Relaxed structures: Mn2Fe4Pt3Ni3

The amount of Cu in Mn2Fe4Pt3Ni3 was varied, by putting it in place of one Ni atom (site 3 of 3) in cells of 48 and 24 atoms. In each cell the atoms and the lattice relaxed.

Mn2Fe4Pt3Ni3 (P4mm), spin-polarized, relaxed in r2SCAN:
{"group": "P4mm", "cell": {"a": 2.732, "c": 20.932}, "sites": [["Fe", "1a", 0, 0, 0.1696], ["Fe", "1a", 0, 0, 0.3237], ["Fe", "1a", 0, 0, 0.5009], ["Fe", "1a", 0, 0, 0.8354], ["Mn", "1a", 0, 0, 0.6807], ["Mn", "1a", 0, 0, 0.9901], ["Ni", "1b", 0.5, 0.5, 0.2457], ["Ni", "1b", 0.5, 0.5, 0.7629], ["Ni", "1b", 0.5, 0.5, 0.9077], ["Pt", "1b", 0.5, 0.5, 0.0825], ["Pt", "1b", 0.5, 0.5, 0.4121], ["Pt", "1b", 0.5, 0.5, 0.5888]]}

Cu substituting for Ni (site 3 of 3) in Mn2Fe4Pt3Ni3 (P4mm), 8.33% Cu, spin-polarized, relaxed in PBEsol:
{"group": "I4mm", "cell": {"a": 5.313, "c": 42.346}, "sites": [["Cu", "2a", 0, 0, 0.7054], ["Fe", "8c", 0.248, 0.248, 0.1673], ["Fe", "8c", 0.2486, 0.2486, 0.8348], ["Fe", "8c", 0.2497, 0.2497, 0.4119], ["Fe", "8c", 0.2499, 0.2499, 0.0005], ["Mn", "8c", 0.2482, 0.2482, 0.2453], ["Mn", "8c", 0.2495, 0.2495, 0.5903], ["Ni", "2a", 0, 0, 0.1292], ["Ni", "2a", 0, 0, 0.2056], ["Ni", "2a", 0, 0, 0.3731], ["Ni", "2a", 0, 0, 0.63], ["Ni", "2a", 0, 0, 0.8734], ["Ni", "4b", 0, 0.5, 0.1296], ["Ni", "4b", 0, 0.5, 0.2055], ["Ni", "4b", 0, 0.5, 0.3731], ["Pt", "2a", 0, 0, 0.0449], ["Pt", "2a", 0, 0, 0.291], ["Pt", "2a", 0, 0, 0.4562], ["Pt", "2a", 0, 0, 0.5448], ["Pt", "2a", 0, 0, 0.79], ["Pt", "2a", 0, 0, 0.9562], ["Pt", "4b", 0, 0.5, 0.0448], ["Pt", "4b", 0, 0.5, 0.2907], ["Pt", "4b", 0, 0.5, 0.4562]]}

Cu substituting for Ni (site 3 of 3) in Mn2Fe4Pt3Ni3 (P4mm), 8.33% Cu, spin-polarized, relaxed in r2SCAN:
{"group": "I4mm", "cell": {"a": 5.474, "c": 41.798}, "sites": [["Cu", "2a", 0, 0, 0.7056], ["Fe", "8c", 0.2467, 0.2467, 0.8349], ["Fe", "8c", 0.2485, 0.2485, 0.4119], ["Fe", "8c", 0.2494, 0.2494, 0.6674], ["Fe", "8c", 0.2496, 0.2496, 0.0004], ["Mn", "8c", 0.2469, 0.2469, 0.2454], ["Mn", "8c", 0.2496, 0.2496, 0.5903], ["Ni", "2a", 0, 0, 0.131], ["Ni", "2a", 0, 0, 0.2033], ["Ni", "2a", 0, 0, 0.3723], ["Ni", "2a", 0, 0, 0.6317], ["Ni", "2a", 0, 0, 0.8737], ["Ni", "4b", 0, 0.5, 0.1312], ["Ni", "4b", 0, 0.5, 0.2034], ["Ni", "4b", 0, 0.5, 0.3728], ["Pt", "2a", 0, 0, 0.0445], ["Pt", "2a", 0, 0, 0.2922], ["Pt", "2a", 0, 0, 0.4561], ["Pt", "2a", 0, 0, 0.5443], ["Pt", "2a", 0, 0, 0.7903], ["Pt", "2a", 0, 0, 0.9558], ["Pt", "4b", 0, 0.5, 0.0444], ["Pt", "4b", 0, 0.5, 0.2915], ["Pt", "4b", 0, 0.5, 0.456]]}

Cu substituting for Ni (site 3 of 3) in Mn2Fe4Pt3Ni3 (P4mm), 16.7% Cu, spin-polarized, relaxed in PBEsol:
24
Lattice="-2.658 2.658 0 -2.658 -2.658 0 2.658 0 21.1991" pbc="T T T"
Pt -1.329 -1.329 1.745
Pt -1.329 1.329 1.724
Fe -2.658 0 3.603
Fe 0 0 3.603
Ni -1.329 -1.329 5.228
Ni -1.329 1.329 5.235
Fe -2.658 0 6.869
Fe 0 0 6.869
Pt -1.329 -1.329 8.746
Pt -1.329 1.329 8.744
Fe -2.658 0 10.621
Fe 0 0 10.621
Pt -1.329 -1.329 12.491
Pt -1.329 1.329 12.491
Mn -2.658 0 14.417
Mn 0 0 14.417
Ni -1.329 -1.329 16.087
Ni -1.329 1.329 16.079
Fe -2.658 0 17.672
Fe 0 0 17.672
Cu -1.329 -1.329 19.307
Ni -1.329 1.329 19.313
Mn -2.658 0 21.016
Mn 0 0 21.016

Cu substituting for Ni (site 3 of 3) in Mn2Fe4Pt3Ni3 (P4mm), 16.7% Cu, spin-polarized, relaxed in r2SCAN:
24
Lattice="-2.7271 2.7271 0 -2.7271 -2.7271 0 2.7271 0 21.0659" pbc="T T T"
Pt -1.364 1.364 1.745
Pt -1.364 -1.364 1.761
Fe -2.727 0 3.584
Fe 0 0 3.584
Ni -1.364 -1.364 5.181
Ni -1.364 1.364 5.197
Fe -2.727 0 6.824
Fe 0 0 6.824
Pt -1.364 -1.364 8.68
Pt -1.364 1.364 8.676
Fe -2.727 0 10.545
Fe 0 0 10.545
Pt -1.364 -1.364 12.399
Pt -1.364 1.364 12.398
Mn -2.727 0 14.328
Mn 0 0 14.328
Ni -1.364 -1.364 16.032
Ni -1.364 1.364 16.025
Fe -2.727 0 17.564
Fe 0 0 17.564
Ni -1.364 1.364 19.092
Cu -1.364 -1.364 19.186
Mn -2.727 0 20.897
Mn 0 0 20.897
